Relaxed structures: SrCuO2

In SrCuO2, a fraction x of the Sr atoms was replaced by Ba. Every composition used one cell of 12 atoms with 3 of these sites, and the atoms and the lattice relaxed.

SrCuO2 (Cmmm), relaxed in r2SCAN+D3(BJ)-ATM:
{"group": "Cmmm", "cell": {"a": 5.511, "b": 5.513, "c": 3.431}, "sites": [["Cu", "2c", 0, 0.5, 0.5], ["O", "4f", 0.25, 0.25, 0.5], ["Sr", "2a", 0, 0, 0]]}

SrCuO2 (Cmmm), relaxed in HSE12:
{"group": "Cmmm", "cell": {"a": 5.527, "b": 5.529, "c": 3.432}, "sites": [["Cu", "2c", 0, 0.5, 0.5], ["O", "4f", 0.25, 0.25, 0.5], ["Sr", "2a", 0, 0, 0]]}

BaSr2Cu3O6 (C2/m), relaxed in PBEsol:
{"group": "C2/m", "cell": {"a": 9.034, "b": 5.526, "c": 6.549, "beta": 95.1}, "sites": [["Ba", "2a", 0, 0, 0], ["Cu", "2c", 0, 0, 0.5], ["Cu", "4i", 0.17, 0.5, 0.1713], ["O", "4e", 0.25, 0.25, 0], ["O", "8j", 0.0904, 0.2535, 0.3446], ["Sr", "4i", 0.1655, 0.5, 0.6653]]}

BaSr2Cu3O6 (C2/m), relaxed in r2SCAN+D3(BJ)-ATM:
{"group": "C2/m", "cell": {"a": 9.065, "b": 5.545, "c": 6.572, "beta": 95.15}, "sites": [["Ba", "2a", 0, 0, 0], ["Cu", "2c", 0, 0, 0.5], ["Cu", "4i", 0.1702, 0.5, 0.1718], ["O", "4e", 0.25, 0.25, 0], ["O", "8j", 0.0907, 0.2533, 0.3448], ["Sr", "4i", 0.1654, 0.5, 0.6656]]}

BaSr2Cu3O6 (C2/m), relaxed in HSE06:
{"group": "C2/m", "cell": {"a": 9.086, "b": 5.575, "c": 6.599, "beta": 95.41}, "sites": [["Ba", "2a", 0, 0, 0], ["Cu", "2c", 0, 0, 0.5], ["Cu", "4i", 0.17, 0.5, 0.1716], ["O", "4e", 0.25, 0.25, 0], ["O", "8j", 0.0903, 0.2532, 0.3443], ["Sr", "4i", 0.1658, 0.5, 0.6646]]}

BaSr2Cu3O6 (C2/m), relaxed in HSE12:
{"group": "C2/m", "cell": {"a": 9.066, "b": 5.565, "c": 6.585, "beta": 95.46}, "sites": [["Ba", "2a", 0, 0, 0], ["Cu", "2c", 0, 0, 0.5], ["Cu", "4i", 0.17, 0.5, 0.1717], ["O", "4e", 0.25, 0.25, 0], ["O", "8j", 0.0903, 0.2531, 0.3443], ["Sr", "4i", 0.1657, 0.5, 0.6647]]}

Ba2SrCu3O6 (C2/m), relaxed in PBEsol:
{"group": "C2/m", "cell": {"a": 9.236, "b": 5.55, "c": 6.634, "beta": 93.52}, "sites": [["Ba", "4i", 0.1701, 0.5, 0.6651], ["Cu", "2c", 0, 0, 0.5], ["Cu", "4i", 0.1619, 0.5, 0.161], ["O", "4e", 0.25, 0.25, 0], ["O", "8j", 0.0743, 0.2461, 0.3202], ["Sr", "2a", 0, 0, 0]]}

Ba2SrCu3O6 (C2/m), relaxed in r2SCAN+D3(BJ)-ATM:
{"group": "C2/m", "cell": {"a": 9.278, "b": 5.571, "c": 6.662, "beta": 93.49}, "sites": [["Ba", "4i", 0.1704, 0.5, 0.6645], ["Cu", "2c", 0, 0, 0.5], ["Cu", "4i", 0.1616, 0.5, 0.1602], ["O", "4e", 0.25, 0.25, 0], ["O", "8j", 0.0739, 0.2465, 0.3199], ["Sr", "2a", 0, 0, 0]]}

Ba2SrCu3O6 (C2/m), relaxed in HSE06:
{"group": "C2/m", "cell": {"a": 9.287, "b": 5.605, "c": 6.687, "beta": 93.94}, "sites": [["Ba", "4i", 0.1697, 0.5, 0.6658], ["Cu", "2c", 0, 0, 0.5], ["Cu", "4i", 0.1621, 0.5, 0.1607], ["O", "4e", 0.25, 0.25, 0], ["O", "8j", 0.0748, 0.2468, 0.3206], ["Sr", "2a", 0, 0, 0]]}

BaCuO2 (Cmmm), relaxed in r2SCAN:
{"group": "Cmmm", "cell": {"a": 5.608, "b": 5.611, "c": 3.831}, "sites": [["Ba", "2a", 0, 0, 0], ["Cu", "2c", 0, 0.5, 0.5], ["O", "4f", 0.25, 0.25, 0.5]]}

BaCuO2 (Cmmm), relaxed in PBEsol:
{"group": "Cmmm", "cell": {"a": 5.569, "b": 5.573, "c": 3.792}, "sites": [["Ba", "2a", 0, 0, 0], ["Cu", "2c", 0, 0.5, 0.5], ["O", "4f", 0.25, 0.25, 0.5]]}

BaCuO2 (Cmmm), relaxed in r2SCAN+D3(BJ)-ATM:
{"group": "Cmmm", "cell": {"a": 5.594, "b": 5.597, "c": 3.815}, "sites": [["Ba", "2a", 0, 0, 0], ["Cu", "2c", 0, 0.5, 0.5], ["O", "4f", 0.25, 0.25, 0.5]]}

BaCuO2 (Cmmm), relaxed in HSE06:
{"group": "Cmmm", "cell": {"a": 5.632, "b": 5.635, "c": 3.798}, "sites": [["Ba", "2a", 0, 0, 0], ["Cu", "2c", 0, 0.5, 0.5], ["O", "4f", 0.25, 0.25, 0.5]]}

BaCuO2 (Cmmm), relaxed in HSE12:
{"group": "Cmmm", "cell": {"a": 5.623, "b": 5.625, "c": 3.79}, "sites": [["Ba", "2a", 0, 0, 0], ["Cu", "2c", 0, 0.5, 0.5], ["O", "4f", 0.25, 0.25, 0.5]]}
